TaNbCr4C4N2 (Imm2)

This crystal was modelled from NbW2C2N (Amm2; itself made from WC by substitution) by replacing W by Cr, then replacing 50% of the Nb by Ta in an ordered pattern.

We optimised the atoms and lattice with plane-wave r2SCAN in our DFT code, keeping the symmetry. For comparison we relaxed it with the hybrid HSE06 (our DFT code) and PBEsol (our DFT code).

Computing times, on virtual CPUs of a shared AMD EPYC server
Method | k-points | One run
r2SCAN (our DFT code) | 8×8×8 | 2.2 min on 1 CPU
PBEsol (our DFT code) | 8×8×8 | 88 s on 1 CPU
r2SCAN+rVV10 (VASP) | 8×8×8 | not given
rMS-RPBEl (VASP) | 8×8×8 | not given
HSE06 (our DFT code) | 8×8×8 | 3.3 min on 12 CPUs
RPA@r2SCAN (VASP) | n/a | not given
PBEsol+DMFT (w2dynamics) | 8×8×8 | not given
One run is the wall time to compute the 12-atom cell from scratch, at fixed geometry with those k-points, plus any analysis of its bands, orbitals and charges, which differs between methods. The RPA's time for a cell covers about twenty starts of its program, on the primitive cell and several k-meshes, which count as one run. DMFT's k-points and times are for primitive cells, which can have fewer atoms, and one run covers its bands and all the iterations of its loop.

The properties listed below are for a state with no moment on Cr. The formation energy's elemental references include diamond-cubic C. HSE06 tends to make a metal's bands too wide and its moments too large, so a GGA is often nearer to measurement. The density of states is a broadened average over interpolated bands, and can be 20% or more from the value at the Fermi level itself.

The crystal is orthorhombic (Imm2). Its primitive cell in POSCAR format:
TaNbCr4C4N2
1.0
0 0 4.8604
-5.3964 0 0
2.6982 -4.1977 2.4302
C N Ta Nb Cr
4 2 1 1 4
Direct
0.6679 0.4263 0.3535
0.6679 0.9271 0.3535
0.0213 0.0729 0.6465
0.0213 0.5737 0.6465
0.3158 0.7513 0
0.3158 0.2487 0
0.6634 0 0
0.663 0.5 0
0.333 0.8334 0.6668
0.3317 0.3336 0.6672
0.9998 0.1666 0.3332
0.9989 0.6664 0.3328

At 0 K, r2SCAN finds no imaginary vibration at the zone centre. The RPA's numerical error is about 5 meV per atom in a crystal with a clear gap and 15 in one without, or at times three times that, so it doesn't resolve smaller differences. Its formation energies count from magnetic elements whose own energies can be 0.1 to 0.2 eV per atom off. Between two structures, the frozen 4f shell of Ta can add up to 5 meV per atom for each 1% by which their volumes differ. In RPA@r2SCAN (VASP), at the r2SCAN geometry, this crystal's formation energy from the elements is −0.309 eV/atom, and its energy of mixing from NbCr2C2N and TaCr2C2N in the Amm2 structure is −1.5 meV/atom.

Property | r2SCAN | HSE06 | PBEsol
Formation energy (eV/atom) | −0.275 | 0.055 | −0.389
Volume per atom (Å³) | 9.18 | 8.96 | 9.02
Bulk modulus (GPa) | n/a | n/a | 346
Density of states within 0.4 eV of E_F (states/eV per atom) | 0.33 | 0.17 | 0.36
Shear modulus (GPa) | n/a | n/a | 231

It has no band gap in r2SCAN, and the states at the Fermi level are mainly Cr d. It has none in HSE06 either. The machine-learned potential MACE-MPA-0 disagrees on the shear modulus, giving 130 GPa. Dynamical mean-field theory (PBEsol+DMFT in w2dynamics; U = 5.7 eV and J = 0.7 eV on Cr d; U = 3.1 eV and J = 0.48 eV on Nb d; a static U of 6 eV on N p) describes the paramagnet at 600 K. Such results depend on U and J, and some true Mott insulators stay metals. The paramagnet is a Fermi liquid. It has a mass enhancement of 1.2 and no large unscreened d moment.